NbW3S3Se4Te (Cm)

NbW3S3Se4Te was derived from W4S3Se4Te (Cm; itself made from WSe2 by substitution) by replacing 25% of the W by Nb in an ordered pattern.

Structure relaxed by r2SCAN+D3(BJ) in the program VASP. Relaxed separately: rev-vdW-DF2 (VASP).

Computing times, on virtual CPUs of a shared AMD EPYC server
Method | k-points | One run
r2SCAN+D3(BJ) (VASP) | 9×5×9 | 3.5 min on 16 CPUs
rev-vdW-DF2 (VASP) | 9×5×9 | 3.3 min on 12 CPUs
r2SCAN+rVV10 (VASP) | 9×5×9 | 9.3 min on 6 CPUs
One run is the wall time to compute the 12-atom cell from scratch, at fixed geometry with those k-points, plus any analysis of its bands, orbitals and charges, which differs between methods.

The formation energy's elemental references include the S8 molecule. The density of states is a broadened average over interpolated bands, and can be 20% or more from the value at the Fermi level itself.

Formation energy (eV/atom): r2SCAN+D3(BJ) gives −0.754, rev-vdW-DF2 gives −0.704
Volume per atom (Å³): r2SCAN+D3(BJ) gives 20.52, rev-vdW-DF2 gives 20.53
Density of states within 0.4 eV of E_F (states/eV per atom): r2SCAN+D3(BJ) gives 0.31, rev-vdW-DF2 gives 0.37

It has no band gap in r2SCAN+D3(BJ), and the states at the Fermi level are mainly W d and Nb d. The tight-binding model GFN1-xTB disagrees on the volume per atom, giving 17.88 Å³.

{"space_group": "Cm (No. 8)", "abc_angstrom": [26.431, 3.321, 5.747], "angles": [90, 102.47, 90], "sites": [["S", "2a", 0.1884, 0, 0.5309], ["S", "2a", 0.8138, 0, 0.4653], ["S", "2a", 0.43, 0, 0.0899], ["Se", "2a", 0.9396, 0, 0.5898], ["Se", "2a", 0.0645, 0, 0.4087], ["Se", "2a", 0.693, 0, 0.0389], ["Se", "2a", 0.3077, 0, 0.968], ["Te", "2a", 0.5573, 0, 0.9039], ["Nb", "2a", 0.3728, 0, 0.6887], ["W", "2a", 0.6301, 0, 0.3162], ["W", "2a", 0.8725, 0, 0.1998], ["W", "2a", 0.1302, 0, 0.7999]]}